Relaxed structures: SrBPO5

One point defect at a time was put into SrBPO5: O vacancy (next to 2 B); H interstitial; He interstitial. The perfect cell has 24 atoms. Its lattice was held, and the atoms relaxed.

A neutral O vacancy (next to 2 B) in SrBPO5 (P3121), 24-atom cell, relaxed in HSE06:
23
Lattice="0 0 -6.8354 -3.4373 -5.9536 0 -3.4373 5.9536 0" pbc="T T T"
Sr -1.412 -2.427 -6.716
O -2.559 2.643 -6.681
P -1.374 2.332 -5.822
O -3.341 5.655 -5.779
O -4.318 -2.528 -4.912
O -1.649 1.107 -4.86
Sr -4.168 0 -4.557
B -0.673 0 -4.557
O -1.649 -1.107 -4.254
O -4.318 2.528 -4.202
O -3.341 -5.655 -3.335
P -1.374 -2.332 -3.292
O -2.559 -2.643 -2.433
Sr -1.412 2.427 -2.397
O -3.702 4.111 -2.269
B -6.543 -0.45 -2.065
O -3.256 0.807 -2.121
O -5.055 -0.85 -2.028
P -4.052 0 -1.139
O -5.055 0.85 -0.251
O -3.256 -0.807 -0.158
B -6.543 0.45 -0.213
O -3.702 -4.111 -0.01

A neutral O vacancy (next to 2 B) in SrBPO5 (P3121), 24-atom cell, relaxed in PBEsol:
23
Lattice="0 0 -6.8128 -3.4249 -5.9321 0 -3.4249 5.9321 0" pbc="T T T"
Sr -1.413 -2.427 -6.69
O -2.559 2.658 -6.687
P -1.379 2.342 -5.806
O -3.333 5.627 -5.764
O -4.309 -2.498 -4.876
O -1.67 1.106 -4.843
Sr -4.151 0 -4.542
B -0.681 0 -4.542
O -1.67 -1.106 -4.241
O -4.309 2.498 -4.208
O -3.333 -5.627 -3.32
P -1.379 -2.342 -3.278
O -2.559 -2.658 -2.396
Sr -1.413 2.427 -2.394
O -3.68 4.082 -2.251
B -6.518 -0.447 -2.052
O -3.214 0.802 -2.136
O -5.023 -0.859 -2.029
P -4.012 0 -1.135
B -6.518 0.447 -0.219
O -5.023 0.859 -0.242
O -3.214 -0.802 -0.135
O -3.68 -4.082 -0.02

A neutral O vacancy (next to 2 B) in SrBPO5 (P3121), 24-atom cell, relaxed in r2SCAN:
23
Lattice="0 0 -6.8188 -3.433 -5.9462 0 -3.433 5.9462 0" pbc="T T T"
Sr -1.423 -2.439 -6.695
O -2.557 2.653 -6.68
P -1.378 2.338 -5.81
O -3.338 5.644 -5.766
O -4.314 -2.518 -4.891
O -1.662 1.108 -4.853
Sr -4.162 0 -4.546
B -0.679 0 -4.546
O -1.662 -1.108 -4.239
O -4.314 2.518 -4.2
O -3.338 -5.644 -3.326
P -1.378 -2.338 -3.281
O -2.557 -2.653 -2.412
Sr -1.423 2.439 -2.396
O -3.692 4.096 -2.262
B -6.537 -0.446 -2.055
O -3.235 0.801 -2.127
O -5.038 -0.856 -2.022
P -4.032 0 -1.136
O -5.038 0.856 -0.251
B -6.537 0.446 -0.218
O -3.235 -0.801 -0.146
O -3.692 -4.096 -0.01

A neutral H interstitial in SrBPO5 (P3121), 24-atom cell, spin-polarized, relaxed in HSE06:
25
Lattice="0 0 -6.8354 -3.4373 -5.9536 0 -3.4373 5.9536 0" pbc="T T T"
Sr -4.736 3.515 -6.794
O -2.422 2.606 -6.582
O -3.488 -3.924 -6.449
O -3.534 5.614 -5.91
P -4.759 -3.55 -5.587
O -1.545 1.135 -4.66
O -4.47 -2.421 -4.643
B -0.616 -0.077 -4.611
Sr -3.999 0.024 -4.471
O -1.603 -1.156 -4.251
O -4.262 2.491 -4.319
O -6.457 0.074 -3.631
P -4.709 3.538 -3.343
O -2.402 -2.78 -2.428
O -3.538 4.032 -2.389
B -6.396 -0.512 -2.331
Sr -4.775 -3.514 -2.21
H -2.055 -0.427 -2.156
O -4.972 -0.85 -1.934
O -3.452 1.082 -1.943
O -3.552 -5.62 -1.341
P -4.059 0.065 -1.017
O -3.177 -0.764 -0.134
B -3.095 -5.324 -0.018
O -5.037 0.789 -0.013

A neutral H interstitial in SrBPO5 (P3121), 24-atom cell, spin-polarized, relaxed in PBEsol:
25
Lattice="0 0 -6.8128 -3.4249 -5.9321 0 -3.4249 5.9321 0" pbc="T T T"
Sr -4.723 3.503 -6.782
O -2.426 2.622 -6.585
O -3.468 -3.884 -6.43
O -3.538 5.592 -5.909
P -4.755 -3.512 -5.567
O -4.47 -2.383 -4.606
B -0.62 -0.075 -4.601
O -1.556 1.141 -4.634
Sr -3.976 0.032 -4.451
O -4.238 2.477 -4.334
O -1.622 -1.146 -4.23
O -6.417 0.067 -3.638
P -4.696 3.511 -3.332
O -2.396 -2.82 -2.405
O -3.514 4.003 -2.37
B -6.366 -0.51 -2.329
Sr -4.761 -3.491 -2.208
H -2.093 -0.539 -2.089
O -3.408 1.085 -1.96
O -4.937 -0.86 -1.928
O -3.545 -5.579 -1.356
P -4.016 0.069 -1.013
O -3.145 -0.755 -0.091
B -3.086 -5.29 -0.027
O -5.007 0.809 -0.013

A neutral H interstitial in SrBPO5 (P3121), 24-atom cell, spin-polarized, relaxed in r2SCAN:
25
Lattice="0 0 -6.8188 -3.433 -5.9462 0 -3.433 5.9462 0" pbc="T T T"
Sr -4.733 3.501 -6.784
O -2.424 2.606 -6.578
O -3.48 -3.909 -6.425
O -3.532 5.602 -5.9
P -4.762 -3.538 -5.57
O -4.482 -2.408 -4.621
B -0.617 -0.082 -4.601
O -1.555 1.133 -4.646
Sr -3.984 0.021 -4.455
O -4.246 2.48 -4.318
O -1.609 -1.164 -4.243
O -6.446 0.072 -3.625
P -4.704 3.52 -3.336
O -2.401 -2.797 -2.419
O -3.533 4.019 -2.377
B -6.387 -0.511 -2.323
Sr -4.775 -3.506 -2.207
H -2.063 -0.409 -2.178
O -4.957 -0.857 -1.922
O -3.453 1.094 -1.943
O -3.545 -5.604 -1.34
P -4.043 0.068 -1.01
O -3.152 -0.755 -0.124
B -3.091 -5.314 -0.015
O -5.023 0.793 -0.002

A neutral He interstitial in SrBPO5 (P3121), 24-atom cell, relaxed in HSE06:
25
Lattice="0 0 -6.8354 -3.4373 -5.9536 0 -3.4373 5.9536 0" pbc="T T T"
He -5.505 -1.454 -6.796
O -3.673 -3.879 -6.579
O -2.667 2.409 -6.588
O -0.286 -0.258 -5.997
P -1.49 2.399 -5.661
O -4.647 -2.358 -4.803
B -0.738 -0.015 -4.666
Sr -4.119 0.108 -4.604
O -1.615 1.207 -4.637
O -4.501 2.564 -4.393
O -1.754 -1.05 -4.247
O -6.539 0.081 -3.736
P -1.435 -2.34 -3.391
O -3.658 4.054 -2.468
O -2.554 -2.66 -2.447
B -6.507 -0.487 -2.43
Sr -1.47 2.484 -2.295
O -5.081 -0.799 -2.066
O -3.492 1.05 -2.136
O -0.284 0.337 -1.454
P -4.158 0.127 -1.163
O -3.277 -0.677 -0.258
O -5.181 0.866 -0.192
B -3.263 -5.278 -0.143
Sr -1.475 -2.388 -0.015

A neutral He interstitial in SrBPO5 (P3121), 24-atom cell, relaxed in PBEsol:
25
Lattice="0 0 -6.8128 -3.4249 -5.9321 0 -3.4249 5.9321 0" pbc="T T T"
He -5.467 -1.429 -6.751
O -3.652 -3.841 -6.554
O -2.673 2.407 -6.584
O -0.318 -0.263 -6.005
P -1.5 2.405 -5.635
O -4.65 -2.328 -4.759
B -0.745 -0.026 -4.66
Sr -4.092 0.104 -4.591
O -1.626 1.204 -4.604
O -4.477 2.533 -4.396
O -1.771 -1.056 -4.233
O -6.498 0.058 -3.752
P -1.435 -2.355 -3.375
O -2.556 -2.687 -2.419
B -6.474 -0.485 -2.431
O -3.644 4.028 -2.439
Sr -1.473 2.489 -2.283
O -5.048 -0.811 -2.06
O -3.468 1.061 -2.148
O -0.276 0.366 -1.477
P -4.123 0.133 -1.155
B -3.257 -5.247 -0.152
O -3.233 -0.67 -0.24
O -5.153 0.871 -0.174
Sr -1.473 -2.393 -0.015

A neutral He interstitial in SrBPO5 (P3121), 24-atom cell, relaxed in r2SCAN:
25
Lattice="0 0 -6.8188 -3.433 -5.9462 0 -3.433 5.9462 0" pbc="T T T"
He -5.496 -1.445 -6.782
O -3.664 -3.863 -6.554
O -2.667 2.403 -6.588
O -0.291 -0.259 -5.982
P -1.498 2.403 -5.645
O -4.663 -2.343 -4.783
B -0.743 -0.015 -4.651
Sr -4.109 0.107 -4.598
O -1.628 1.208 -4.621
O -4.487 2.556 -4.397
O -1.764 -1.053 -4.229
O -6.532 0.086 -3.728
P -1.433 -2.351 -3.382
O -3.65 4.04 -2.458
O -2.549 -2.685 -2.435
B -6.496 -0.485 -2.424
Sr -1.471 2.489 -2.285
O -5.065 -0.801 -2.063
O -3.484 1.058 -2.143
O -0.285 0.337 -1.45
P -4.141 0.132 -1.162
O -3.256 -0.672 -0.255
O -5.167 0.869 -0.187
B -3.26 -5.269 -0.14
Sr -1.47 -2.391 -0.018
